Relaxed structures: BaSn5Te6

One point defect at a time was put into BaSn5Te6: Sn vacancy (site 1 of 3); Te vacancy (site 1 of 2); Te vacancy (site 2 of 2). The perfect cell has 36 atoms. Its lattice was held, and the atoms relaxed.

BaSn5Te6 (C2/m), relaxed in PBEsol:
{"group": "C2/m", "cell": {"a": 7.881, "b": 13.614, "c": 7.843, "beta": 109.53}, "sites": [["Ba", "2a", 0, 0, 0], ["Sn", "2d", 0, 0.5, 0.5], ["Sn", "4g", 0, 0.3339, 0], ["Sn", "4h", 0, 0.1639, 0.5], ["Te", "4i", 0.2326, 0.5, 0.252], ["Te", "8j", 0.2375, 0.3245, 0.7393]]}

A neutral Sn vacancy (site 1 of 3) in BaSn5Te6 (C2/m), 36-atom cell, relaxed in r2SCAN:
{"group": "C2/m", "cell": {"a": 15.262, "b": 13.771, "c": 13.028, "beta": 114.71}, "sites": [["Ba", "2c", 0, 0, 0.5], ["Ba", "4i", 0.178, 0.5, 0.8341], ["Sn", "4g", 0, 0.3323, 0], ["Sn", "4h", 0, 0.3276, 0.5], ["Sn", "4i", 0.1596, 0.5, 0.3316], ["Sn", "8j", 0.161, 0.1579, 0.3387], ["Sn", "8j", 0.1693, 0.1637, 0.8409], ["Te", "4i", 0.0048, 0, 0.2354], ["Te", "4i", 0.166, 0.5, 0.5694], ["Te", "4i", 0.1837, 0.5, 0.0976], ["Te", "8j", 0.0098, 0.3329, 0.2558], ["Te", "8j", 0.1613, 0.1877, 0.0742], ["Te", "8j", 0.1683, 0.1799, 0.5806]]}

A neutral Sn vacancy (site 1 of 3) in BaSn5Te6 (C2/m), 36-atom cell, relaxed in PBEsol:
{"group": "C2/m", "cell": {"a": 15.017, "b": 13.614, "c": 12.844, "beta": 115.02}, "sites": [["Ba", "2c", 0, 0, 0.5], ["Ba", "4i", 0.1784, 0.5, 0.8396], ["Sn", "4g", 0, 0.3392, 0], ["Sn", "4h", 0, 0.3323, 0.5], ["Sn", "4i", 0.1685, 0.5, 0.337], ["Sn", "8j", 0.1597, 0.1595, 0.3252], ["Sn", "8j", 0.1676, 0.1672, 0.832], ["Te", "4i", 0.0001, 0, 0.7694], ["Te", "4i", 0.1621, 0.5, 0.5722], ["Te", "4i", 0.1761, 0.5, 0.0988], ["Te", "8j", 0.0071, 0.3296, 0.2549], ["Te", "8j", 0.1613, 0.1868, 0.0755], ["Te", "8j", 0.1726, 0.1775, 0.5827]]}

A neutral Te vacancy (site 1 of 2) in BaSn5Te6 (C2/m), 36-atom cell, relaxed in r2SCAN:
35
Lattice="1.374 -6.8856 7.5061 1.374 6.8856 7.5061 -10.6616 0 7.4878" pbc="T T T"
Sn -5.331 0 3.787
Te -7.86 0 5.589
Ba -1.96 0 7.059
Sn -6.397 -2.096 7.559
Ba -10.605 0 7.564
Sn -6.397 2.096 7.559
Te -4.959 0 9.08
Te -5.35 -4.467 9.524
Te -5.35 4.467 9.524
Te -1.384 -2.456 9.57
Te -1.384 2.456 9.57
Sn -7.861 -4.6 11.225
Sn 0.21 -4.458 11.15
Sn 0.21 4.458 11.15
Sn -7.861 4.6 11.225
Sn -3.837 -2.352 11.253
Sn -3.837 2.352 11.253
Sn 0.053 0 11.367
Sn -8.671 0 11.853
Te -6.964 -2.25 12.993
Te -6.964 2.25 12.993
Te -2.764 -4.535 13.119
Te 1.199 -2.337 13.111
Te -2.494 0 13.106
Te 1.199 2.337 13.111
Te -2.764 4.535 13.119
Sn -9.194 -2.077 14.885
Sn -9.194 2.077 14.885
Sn -1.195 -2.19 14.984
Ba -5.305 0 14.973
Sn -1.195 2.19 14.984
Te -8.118 0 16.831
Te -0.095 0 16.837
Te -8.09 -4.269 16.92
Te -8.09 4.269 16.92

A neutral Te vacancy (site 1 of 2) in BaSn5Te6 (C2/m), 36-atom cell, relaxed in PBEsol:
35
Lattice="1.3284 -6.8071 7.3901 1.3284 6.8071 7.3901 -10.4937 0 7.4061" pbc="T T T"
Sn -1.196 -2.23 3.611
Sn -1.196 2.23 3.611
Sn -5.245 0 3.733
Te -0.136 -4.394 5.507
Te -7.754 0 5.524
Te -0.136 4.394 5.507
Ba -1.971 0 7.012
Sn -6.388 -2.161 7.454
Sn -6.388 2.161 7.454
Te -4.927 0 8.969
Te -5.234 -4.428 9.361
Te -1.311 -2.433 9.429
Te -1.311 2.433 9.429
Te -5.234 4.428 9.361
Sn -3.858 -2.235 11.068
Sn -3.858 2.235 11.068
Sn 0.019 0 11.161
Sn -8.585 0 11.715
Te -6.768 -2.302 12.816
Te -6.768 2.302 12.816
Te -2.717 -4.446 12.922
Te -2.507 0 12.924
Te -2.717 4.446 12.922
Sn -9.06 -2.202 14.709
Sn -9.06 2.202 14.709
Sn -1.272 -2.252 14.765
Ba -5.284 0 14.78
Ba 2.633 0 14.78
Sn -1.272 2.252 14.765
Te -0.145 0 16.619
Te -7.904 -4.362 16.712
Te -8.024 0 16.671
Te -7.904 4.362 16.712
Sn -6.487 -2.201 18.477
Sn -6.487 2.201 18.477

A neutral Te vacancy (site 2 of 2) in BaSn5Te6 (C2/m), 36-atom cell, relaxed in r2SCAN:
35
Lattice="1.374 -6.8856 7.5061 1.374 6.8856 7.5061 -10.6616 0 7.4878" pbc="T T T"
Te -7.842 0.054 5.597
Te -0.126 4.489 5.663
Te 0.251 0.012 5.801
Sn -6.559 2.166 7.293
Ba -10.635 0.035 7.538
Ba -2.666 0.013 7.547
Sn 1.409 -2.038 7.72
Te -5.546 0.235 9.319
Te -0.956 -2.392 9.353
Te -5.336 4.603 9.522
Te -1.274 2.411 9.561
Te -9.225 -2.318 9.661
Te -9.222 2.259 9.762
Sn -4.411 -2.622 11.129
Sn -7.974 -0.057 11.18
Sn -3.893 2.358 11.172
Sn -7.807 4.61 11.242
Sn -3.954 6.81 11.156
Sn 0.162 -4.509 11.252
Sn 0.078 0.069 11.265
Sn 0.166 4.499 11.266
Sn -7.341 -4.093 11.525
Te -2.839 -4.418 13.04
Te -2.553 0.037 13.145
Te 1.2 2.347 13.093
Te -2.786 4.552 13.07
Te -6.663 2.463 13.243
Ba -5.709 -0.745 14.387
Sn -1.242 -2.124 14.873
Sn -1.211 2.162 14.858
Sn -5.227 4.578 14.864
Sn -9.16 2.23 14.964
Te -0.087 0.018 16.838
Te -4.133 2.21 16.85
Te -7.972 0.051 16.946

A neutral Te vacancy (site 2 of 2) in BaSn5Te6 (C2/m), 36-atom cell, relaxed in PBEsol:
35
Lattice="1.3284 -6.8071 7.3901 1.3284 6.8071 7.3901 -10.4937 0 7.4061" pbc="T T T"
Sn -1.238 -2.282 3.718
Sn -1.217 2.219 3.735
Te -0.079 -4.397 5.534
Te -0.085 4.423 5.545
Te 0.275 -0.025 5.632
Ba -10.466 0.018 7.442
Ba -2.579 0.053 7.38
Sn 1.275 -2.148 7.7
Te -5.4 0.151 9.183
Te -5.237 4.543 9.338
Te -9.056 -2.355 9.444
Te -1.124 -2.337 9.351
Te -1.245 2.411 9.369
Te -9.059 2.29 9.52
Sn -4.382 -2.439 11.001
Sn -7.811 -0.099 10.996
Sn -3.913 6.738 11.014
Sn 0.027 0.043 11.126
Sn -3.9 2.289 11.055
Sn -7.382 -4.142 11.342
Te -2.757 -4.306 12.824
Te -6.391 -6.75 12.898
Te -2.7 4.473 12.872
Te -2.581 0.051 12.976
Te -6.559 2.408 12.995
Ba -5.718 -0.703 14.224
Sn -5.147 -4.636 14.61
Sn -1.298 -2.17 14.705
Sn -1.221 2.188 14.669
Sn -5.194 4.494 14.698
Sn -9.087 2.225 14.79
Te -0.091 0.04 16.647
Te -4.029 2.249 16.585
Te -7.869 0.092 16.78
Sn -6.465 -2.227 18.486
